Relaxed structures: LaYSc2O6

A uniaxial stress strained LaYSc2O6 along [100]. Positive strain is tensile. Indices refer to the conventional cell of the ordered crystal (Cm). The atoms and the rest of the lattice relaxed, so that the only stress is the imposed one.

LaYSc2O6 (Cm), relaxed in r2SCAN (VASP):
{"group": "Cm", "cell": {"a": 13.466, "b": 3.473, "c": 6.425, "beta": 117.58}, "sites": [["La", "2a", 0.1079, 0, 0.4431], ["O", "2a", 0.0008, 0, 0.9547], ["O", "2a", 0.007, 0.5, 0.5722], ["O", "2a", 0.1777, 0.5, 0.3037], ["O", "2a", 0.1869, 0, 0.8879], ["O", "2a", 0.3122, 0, 0.6614], ["O", "2a", 0.3754, 0.5, 0.1891], ["Sc", "2a", 0.1042, 0.5, 0.9423], ["Sc", "2a", 0.3532, 0, 0.0041], ["Y", "2a", 0.3746, 0.5, 0.5416]]}

LaYSc2O6 (Cm), relaxed in LDA (CP2K):
{"group": "Cm", "cell": {"a": 13.246, "b": 3.434, "c": 6.317, "beta": 117.94}, "sites": [["La", "2a", 0.1066, 0, 0.4399], ["O", "2a", 0.0017, 0, 0.9576], ["O", "2a", 0.0056, 0.5, 0.5709], ["O", "2a", 0.1796, 0.5, 0.3038], ["O", "2a", 0.1861, 0, 0.8864], ["O", "2a", 0.3125, 0, 0.6626], ["O", "2a", 0.3747, 0.5, 0.1883], ["Sc", "2a", 0.1053, 0.5, 0.9423], ["Sc", "2a", 0.3535, 0, 0.0055], ["Y", "2a", 0.3744, 0.5, 0.5427]]}

LaYSc2O6 (Cm), +0.75% uniaxial strain along [100], relaxed in r2SCAN (VASP):
{"group": "Cm", "cell": {"a": 13.566, "b": 3.481, "c": 6.401, "beta": 117.76}, "sites": [["La", "2a", 0.108, 0, 0.4413], ["O", "2a", 0.0027, 0, 0.9563], ["O", "2a", 0.0066, 0.5, 0.5703], ["O", "2a", 0.1783, 0.5, 0.3049], ["O", "2a", 0.1864, 0, 0.8867], ["O", "2a", 0.313, 0, 0.6625], ["O", "2a", 0.3745, 0.5, 0.188], ["Sc", "2a", 0.1039, 0.5, 0.9417], ["Sc", "2a", 0.3515, 0, 0.005], ["Y", "2a", 0.3752, 0.5, 0.5433]]}

LaYSc2O6 (Cm), +0.75% uniaxial strain along [100], relaxed in PBEsol (VASP):
{"group": "Cm", "cell": {"a": 13.458, "b": 3.468, "c": 6.348, "beta": 117.94}, "sites": [["La", "2a", 0.1076, 0, 0.4407], ["O", "2a", 0.0031, 0, 0.9578], ["O", "2a", 0.0063, 0.5, 0.5687], ["O", "2a", 0.1787, 0.5, 0.3061], ["O", "2a", 0.186, 0, 0.8853], ["O", "2a", 0.3129, 0, 0.6623], ["O", "2a", 0.3739, 0.5, 0.1877], ["Sc", "2a", 0.1045, 0.5, 0.9417], ["Sc", "2a", 0.352, 0, 0.006], ["Y", "2a", 0.375, 0.5, 0.5438]]}

LaYSc2O6 (Cm), +0.75% uniaxial strain along [100], relaxed in LDA (CP2K):
{"group": "Cm", "cell": {"a": 13.347, "b": 3.44, "c": 6.298, "beta": 118.13}, "sites": [["La", "2a", 0.1067, 0, 0.4384], ["O", "2a", 0.0035, 0, 0.9585], ["O", "2a", 0.0051, 0.5, 0.5691], ["O", "2a", 0.1801, 0.5, 0.305], ["O", "2a", 0.1857, 0, 0.8856], ["O", "2a", 0.313, 0, 0.6636], ["O", "2a", 0.3742, 0.5, 0.1876], ["Sc", "2a", 0.1049, 0.5, 0.9416], ["Sc", "2a", 0.3519, 0, 0.0064], ["Y", "2a", 0.3749, 0.5, 0.5441]]}

LaYSc2O6 (Cm), +1.5% uniaxial strain along [100], relaxed in r2SCAN (VASP):
{"group": "Cm", "cell": {"a": 13.645, "b": 3.49, "c": 6.378, "beta": 117.75}, "sites": [["La", "2a", 0.108, 0, 0.7768], ["O", "2a", 0.0046, 0, 0.0514], ["O", "2a", 0.0061, 0.5, 0.4437], ["O", "2a", 0.1788, 0.5, 0.0514], ["O", "2a", 0.1859, 0, 0.4863], ["O", "2a", 0.3138, 0, 0.9637], ["O", "2a", 0.3736, 0.5, 0.5602], ["Sc", "2a", 0.1038, 0.5, 0.2665], ["Sc", "2a", 0.3497, 0, 0.6935], ["Y", "2a", 0.3757, 0.5, 0.2064]]}

LaYSc2O6 (Cm), +1.5% uniaxial strain along [100], relaxed in PBEsol (VASP):
{"group": "Cm", "cell": {"a": 13.498, "b": 3.476, "c": 6.326, "beta": 117.63}, "sites": [["La", "2a", 0.1077, 0, 0.7765], ["O", "2a", 0.0049, 0, 0.0507], ["O", "2a", 0.0058, 0.5, 0.4447], ["O", "2a", 0.1791, 0.5, 0.051], ["O", "2a", 0.1855, 0, 0.4869], ["O", "2a", 0.3136, 0, 0.9638], ["O", "2a", 0.3732, 0.5, 0.5595], ["Sc", "2a", 0.1043, 0.5, 0.2676], ["Sc", "2a", 0.3504, 0, 0.6938], ["Y", "2a", 0.3755, 0.5, 0.2056]]}

LaYSc2O6 (Cm), +1.5% uniaxial strain along [100], relaxed in LDA (CP2K):
{"group": "Cm", "cell": {"a": 13.353, "b": 3.447, "c": 6.279, "beta": 117.57}, "sites": [["La", "2a", 0.1068, 0, 0.7766], ["O", "2a", 0.0047, 0.5, 0.4419], ["O", "2a", 0.0051, 0, 0.0509], ["O", "2a", 0.1805, 0.5, 0.055], ["O", "2a", 0.1854, 0, 0.4859], ["O", "2a", 0.3136, 0, 0.9626], ["O", "2a", 0.3738, 0.5, 0.5605], ["Sc", "2a", 0.1046, 0.5, 0.2683], ["Sc", "2a", 0.3503, 0, 0.6934], ["Y", "2a", 0.3753, 0.5, 0.205]]}

LaYSc2O6 (Cm), +2.25% uniaxial strain along [100], relaxed in r2SCAN (VASP):
{"group": "Cm", "cell": {"a": 13.651, "b": 3.497, "c": 6.357, "beta": 117.16}, "sites": [["La", "2a", 0.3919, 0.5, 0.2217], ["O", "2a", 0.1273, 0, 0.4406], ["O", "2a", 0.1854, 0.5, 0.0359], ["O", "2a", 0.3146, 0.5, 0.5134], ["O", "2a", 0.3208, 0, 0.949], ["O", "2a", 0.4937, 0.5, 0.9462], ["O", "2a", 0.4943, 0, 0.5556], ["Sc", "2a", 0.1519, 0.5, 0.3104], ["Sc", "2a", 0.3964, 0, 0.7332], ["Y", "2a", 0.1237, 0, 0.7942]]}

LaYSc2O6 (Cm), +2.25% uniaxial strain along [100], relaxed in PBEsol (VASP):
{"group": "Cm", "cell": {"a": 13.501, "b": 3.484, "c": 6.305, "beta": 117.02}, "sites": [["La", "2a", 0.1077, 0, 0.7782], ["O", "2a", 0.0053, 0.5, 0.4455], ["O", "2a", 0.0066, 0, 0.0531], ["O", "2a", 0.1795, 0.5, 0.0505], ["O", "2a", 0.1851, 0, 0.487], ["O", "2a", 0.3144, 0, 0.9641], ["O", "2a", 0.3724, 0.5, 0.5588], ["Sc", "2a", 0.1042, 0.5, 0.2681], ["Sc", "2a", 0.3488, 0, 0.6898], ["Y", "2a", 0.376, 0.5, 0.2049]]}

LaYSc2O6 (Cm), +2.25% uniaxial strain along [100], relaxed in LDA (CP2K):
{"group": "Cm", "cell": {"a": 13.357, "b": 3.453, "c": 6.262, "beta": 116.98}, "sites": [["La", "2a", 0.3932, 0.5, 0.222], ["O", "2a", 0.1268, 0, 0.4398], ["O", "2a", 0.1857, 0.5, 0.0372], ["O", "2a", 0.315, 0.5, 0.5141], ["O", "2a", 0.3191, 0, 0.9454], ["O", "2a", 0.4933, 0.5, 0.9464], ["O", "2a", 0.4958, 0, 0.5575], ["Sc", "2a", 0.1513, 0.5, 0.3106], ["Sc", "2a", 0.3956, 0, 0.7315], ["Y", "2a", 0.1243, 0, 0.7956]]}

LaYSc2O6 (Cm), +2.25% uniaxial strain along [100], other dimensions held, relaxed in r2SCAN (VASP):
{"group": "Cm", "cell": {"a": 13.739, "b": 3.473, "c": 6.457, "beta": 117.89}, "sites": [["La", "2a", 0.1087, 0, 0.7756], ["O", "2a", 0.0046, 0, 0.0547], ["O", "2a", 0.006, 0.5, 0.4404], ["O", "2a", 0.178, 0.5, 0.0505], ["O", "2a", 0.1862, 0, 0.4875], ["O", "2a", 0.3136, 0, 0.9629], ["O", "2a", 0.3756, 0.5, 0.5629], ["Sc", "2a", 0.1026, 0.5, 0.2639], ["Sc", "2a", 0.3488, 0, 0.694], ["Y", "2a", 0.376, 0.5, 0.2077]]}

LaYSc2O6 (Cm), +2.25% uniaxial strain along [100], other dimensions held, relaxed in PBEsol (VASP):
{"group": "Cm", "cell": {"a": 13.59, "b": 3.461, "c": 6.401, "beta": 117.75}, "sites": [["La", "2a", 0.1084, 0, 0.7754], ["O", "2a", 0.005, 0, 0.054], ["O", "2a", 0.0057, 0.5, 0.4415], ["O", "2a", 0.1784, 0.5, 0.0502], ["O", "2a", 0.1858, 0, 0.488], ["O", "2a", 0.3135, 0, 0.963], ["O", "2a", 0.3751, 0.5, 0.5622], ["Sc", "2a", 0.103, 0.5, 0.2647], ["Sc", "2a", 0.3494, 0, 0.694], ["Y", "2a", 0.3757, 0.5, 0.2069]]}

LaYSc2O6 (Cm), +2.25% uniaxial strain along [100], other dimensions held, relaxed in LDA (CP2K):
{"group": "Cm", "cell": {"a": 13.441, "b": 3.434, "c": 6.347, "beta": 117.64}, "sites": [["La", "2a", 0.3927, 0.5, 0.2241], ["O", "2a", 0.1244, 0, 0.4369], ["O", "2a", 0.1864, 0.5, 0.0381], ["O", "2a", 0.3145, 0.5, 0.513], ["O", "2a", 0.3199, 0, 0.9454], ["O", "2a", 0.4945, 0.5, 0.9461], ["O", "2a", 0.4955, 0, 0.5611], ["Sc", "2a", 0.1509, 0.5, 0.307], ["Sc", "2a", 0.3966, 0, 0.7344], ["Y", "2a", 0.1245, 0, 0.7939]]}
